Cs2Mn3PbF12 (R-3m)

The starting structure is that of Cs2Cu3SnF12 (R-3m), with Cu replaced by Mn, and Sn replaced by Pb.

VASP relaxed the atoms and the lattice in PBE+U, with PBE PAW potentials (F, Mn_pv, Cs_sv, Pb_d), a 520 eV cutoff, Gaussian smearing of 0.05 eV, U = 3.9 eV on Mn d and 4×4×4 k-points along the computed cell's own vectors. r2SCAN was run once at that geometry, with no U, from the same starting spins. The spins are collinear and spin–orbit coupling is left out, so no moment has an orbital part. An atom's moment is the part within a sphere round it, so the atoms' moments needn't add up to the cell's. In a test, such moments on V to Ni lay typically 0.2 to 0.4 μB from measured ordered moments. In a test, a search of spin orders like the one below ended with antiparallel spins for three in four known antiferromagnets, and with parallel ones for seven in eight ferromagnets.

Computing times, on virtual CPUs of a shared server
Method | k-points | Work | Runs | Total CPU time
PBE+U (VASP) | 4×4×4 | 1 cell of 18 atoms, relaxed | 5 | 3.6 h
r2SCAN (VASP) | 4×4×4 | 1 cell of 18 atoms, fixed geometry | 1 | 66 min
A total includes any relaxation, mostly from another method's geometry, and further runs for band edges, spin states, other properties or references, whose cells and meshes can differ.

A machine-learned potential finds that the relaxed structure, once disturbed, distorts and gains about 15 meV per atom or more. The atoms moved far, or the cell changed much in shape, as it relaxed. So its bonds may not be those of the starting structure. In a metal, r2SCAN tends to overstate moments. The PBE+U formation energy is against the pure elements, each relaxed by the same method but with no U on Mn. It includes the fitted corrections of Wang et al. (2021) that the Materials Project uses: −0.462 eV for each F and −1.668 eV for each Mn. In a test on known compounds, such values lay typically 0.05 eV per atom from measured enthalpies, and over 0.18 in one case of ten. It doesn't show whether the crystal is stable against other compounds.

The crystal is trigonal, R-3m (No. 166, hexagonal axes), with a = 7.880 Å, c = 18.125 Å. These and the sites are of the conventional cell, and the computed one has 18 atoms.

Element | Site | Position | Spin moment in PBE+U (μB) | Spin moment in r2SCAN (μB)
F | 18h | 0.2073, 0.4146, 0.0037 | 0.03 | 0.04
F | 18h | 0.0002, 0.5001, 0.1068 | −0.02 | 0.01
Mn | 9e | 0, 1/2, 0 | 4.19 | 4.09
Cs | 6c | 0, 0, 0.1131 | 0.00 | 0.00
Pb | 3b | 0, 0, 1/2 | 0.00 | 0.00

Property | Method and value
Net spin moment of the 18-atom cell | PBE+U gives 13.00 μB, r2SCAN gives 13.00 μB
Formation energy | PBE+U gives −2.901 eV/atom
Volume | PBE+U gives 18.05 Å³ per atom

In PBE+U the state given has parallel spins, and no gap or one of under 0.1 eV. Its spins started with sizes of 5 μB on Mn. The crystal was first relaxed from a start with parallel spins, and one other pattern of signs was then tried at that geometry. The first state is the one given. The other had antiparallel spins that don't cancel, with a net moment of 4.51 μB for this cell, and lay 44 meV per atom of Mn above it. An order that wasn't tried may lie lower. The relaxation kept the symmetry of the atoms and their starting spins. Any distortions of under 0.02 Å were then averaged out.